Trigonal Al4Si2CN from first principles

This crystal was modelled from Ti4Si2CN (P-3m1) by replacing Ti by Zr, then replacing Zr by Al.

Method
Structure relaxed by r2SCAN in our DFT code. Relaxed separately: the hybrid HSE06 (our DFT code) and PBEsol (our DFT code).

Computing times, on virtual CPUs of a shared AMD EPYC server
Method | k-points | One run
r2SCAN (our DFT code) | 13×13×3 | 23 s on 1 CPU
PBEsol (our DFT code) | 13×13×3 | 17 s on 1 CPU
MS2 (VASP) | 13×13×3 | not given
TM (VASP) | 13×13×3 | not given
HISS (our DFT code) | 11×11×3 | 47 s on 2 CPUs
HSE06 (our DFT code) | 11×11×3 | 48 s on 2 CPUs
One run is the wall time to compute the 8-atom cell from scratch, at fixed geometry with those k-points, plus any analysis of its bands, orbitals and charges, which differs between methods.

The formation energy's elemental references include diamond-cubic C. HSE06 tends to make a metal's bands too wide and its moments too large, so a GGA is often nearer to measurement. The density of states is a broadened average over interpolated bands, and can be 20% or more from the value at the Fermi level itself.

Structure
The crystal is trigonal (P-3m1). Its primitive cell in POSCAR format:
Al4Si2CN
1.0
-3.0165 0 0
1.5083 -2.6124 0
0 0 12.3287
C N Si Al
1 1 2 4
Direct
0 0 0
0 0 0.5
0.3333 0.6667 0.7479
0.6667 0.3333 0.2521
0.3333 0.6667 0.0845
0.6667 0.3333 0.9155
0.3333 0.6667 0.4053
0.6667 0.3333 0.5947

Stability
At 0 K, r2SCAN finds no imaginary vibration at the zone centre, though the machine-learned potential MACE-MPA-0 finds it unstable, with imaginary vibration in a supercell of 32 atoms (down to 136i cm⁻¹).

Properties
Property | Method and value
Formation energy (eV/atom) | r2SCAN gives −0.164, HSE06 gives −0.135, PBEsol gives −0.191
Volume per atom (Å³) | r2SCAN gives 12.14, HSE06 gives 12.16, PBEsol gives 12.18
Bulk modulus (GPa) | HSE06 gives 143, PBEsol gives 138
Density of states at E_F (states/eV per atom) | r2SCAN gives 0.21, HSE06 gives 0.21, PBEsol gives 0.23

It has no band gap in r2SCAN, and the states at the Fermi level are mainly Si p, Al p and Al s. It has none in HISS or HSE06 either. The machine-learned potential MACE-MPA-0 disagrees on the bulk modulus, giving 83 GPa. RPA@r2SCAN in the program VASP has no result, as it didn't converge within the allowed steps.